Relaxed structures: TiO2

Biaxial strain was applied to TiO2 in the (10-10) plane. Positive strain is tensile. The atoms and the rest of the lattice relaxed, so that the only stress is the imposed one.

TiO2 (P6222), relaxed in PBE (VASP):
{"group": "P6_222", "cell": {"a": 5.756, "c": 6.324}, "sites": [["O", "6j", 0.2129, 0.4258, 0.5], ["Ti", "3c", 0, 0.5, "2/3"]]}

TiO2 (P6222), relaxed in optB88-vdW (CP2K):
{"group": "P6_222", "cell": {"a": 5.73, "c": 6.313}, "sites": [["O", "6j", 0.2109, 0.4218, 0.5], ["Ti", "3c", 0, 0.5, "2/3"]]}

TiO2 (P6222), -2% biaxial strain in the (10-10) plane, relaxed in PBE (VASP):
{"group": "C222", "cell": {"a": 5.641, "b": 10.224, "c": 6.198}, "sites": [["O", "4h", 0, 0.2122, 0.5], ["O", "8l", 0.1838, 0.3935, 0.1649], ["Ti", "2b", 0, 0.5, 0], ["Ti", "4k", 0.25, 0.25, 0.3278]]}

TiO2 (P6222), -2% biaxial strain in the (10-10) plane, relaxed in optB88-vdW (CP2K):
{"group": "C222", "cell": {"a": 5.615, "b": 10.191, "c": 6.187}, "sites": [["O", "4h", 0, 0.2104, 0.5], ["O", "8l", 0.1869, 0.3941, 0.164], ["Ti", "2b", 0, 0.5, 0], ["Ti", "4k", 0.25, 0.25, 0.3275]]}

TiO2 (P6222), -1% biaxial strain in the (10-10) plane, relaxed in PBE (VASP):
{"group": "C222", "cell": {"a": 5.699, "b": 10.098, "c": 6.261}, "sites": [["O", "4h", 0, 0.2125, 0.5], ["O", "8l", 0.1821, 0.3935, 0.1658], ["Ti", "2b", 0, 0.5, 0], ["Ti", "4k", 0.25, 0.25, 0.3307]]}

TiO2 (P6222), -1% biaxial strain in the (10-10) plane, relaxed in optB88-vdW (CP2K):
{"group": "C222", "cell": {"a": 5.672, "b": 10.062, "c": 6.25}, "sites": [["O", "4h", 0, 0.2107, 0.5], ["O", "8l", 0.1854, 0.3942, 0.1651], ["Ti", "2b", 0, 0.5, 0], ["Ti", "4k", 0.25, 0.25, 0.3303]]}

TiO2 (P6222), +1% biaxial strain in the (10-10) plane, relaxed in PBE (VASP):
{"group": "C222", "cell": {"a": 5.814, "b": 9.84, "c": 6.387}, "sites": [["O", "4g", 0, 0.2133, 0], ["O", "8l", 0.1792, 0.3936, 0.6676], ["Ti", "2c", 0, 0.5, 0.5], ["Ti", "4k", 0.25, 0.25, 0.8359]]}

TiO2 (P6222), +1% biaxial strain in the (10-10) plane, relaxed in optB88-vdW (CP2K):
{"group": "C222", "cell": {"a": 5.787, "b": 9.79, "c": 6.376}, "sites": [["O", "4h", 0, 0.2108, 0.5], ["O", "8l", 0.1818, 0.3949, 0.1684], ["Ti", "2b", 0, 0.5, 0], ["Ti", "4k", 0.25, 0.25, 0.3363]]}

TiO2 (P6222), +2% biaxial strain in the (10-10) plane, relaxed in PBE (VASP):
{"group": "C222", "cell": {"a": 5.871, "b": 9.71, "c": 6.451}, "sites": [["O", "4h", 0, 0.2137, 0.5], ["O", "8l", 0.1778, 0.3937, 0.1685], ["Ti", "2b", 0, 0.5, 0], ["Ti", "4k", 0.25, 0.25, 0.3383]]}

TiO2 (P6222), +2% biaxial strain in the (10-10) plane, relaxed in optB88-vdW (CP2K):
{"group": "C222", "cell": {"a": 5.844, "b": 9.657, "c": 6.439}, "sites": [["O", "4g", 0, 0.2111, 0], ["O", "8l", 0.1802, 0.395, 0.6695], ["Ti", "2c", 0, 0.5, 0.5], ["Ti", "4k", 0.25, 0.25, 0.8389]]}

TiO2 (P6222), +2% biaxial strain in the (10-10) plane, other dimensions held, relaxed in PBE (VASP):
{"group": "C222", "cell": {"a": 5.871, "b": 9.97, "c": 6.451}, "sites": [["O", "4h", 0, 0.2164, 0.5], ["O", "8l", 0.1748, 0.392, 0.1674], ["Ti", "2b", 0, 0.5, 0], ["Ti", "4k", 0.25, 0.25, 0.3355]]}

TiO2 (P6222), +2% biaxial strain in the (10-10) plane, other dimensions held, relaxed in optB88-vdW (CP2K):
{"group": "C222", "cell": {"a": 5.844, "b": 9.924, "c": 6.439}, "sites": [["O", "4g", 0, 0.2143, 0], ["O", "8l", 0.1772, 0.3931, 0.6679], ["Ti", "2c", 0, 0.5, 0.5], ["Ti", "4k", 0.25, 0.25, 0.8356]]}
